Relaxed structures: SnTi3Se8

In SnTi3Se8, every Se atom was replaced by O, S or Te. Each began in the structure of SnTi3Se8, and the atoms and the lattice relaxed within its symmetry.

SnTi3O8 (P-4), relaxed in PBEsol (GPAW):
{"group": "P-4", "cell": {"a": 5.84, "c": 8.468}, "sites": [["O", "4h", 0.0552, 0.7501, 0.8791], ["O", "4h", 0.2422, 0.435, 0.6347], ["Sn", "1d", 0.5, 0.5, 0.5], ["Ti", "1a", 0, 0, 0], ["Ti", "2g", 0, 0.5, 0.758]]}

SnTi3S8 (P-4), held on the lattice of SnTi3Se8, relaxed in PBEsol (GPAW):
{"group": "P-4", "cell": {"a": 5.655, "c": 10.286}, "sites": [["S", "4h", 0.2215, 0.7554, 0.8745], ["S", "4h", 0.2369, 0.2651, 0.6329], ["Sn", "1d", 0.5, 0.5, 0.5], ["Ti", "1a", 0, 0, 0], ["Ti", "2g", 0, 0.5, 0.7557]]}
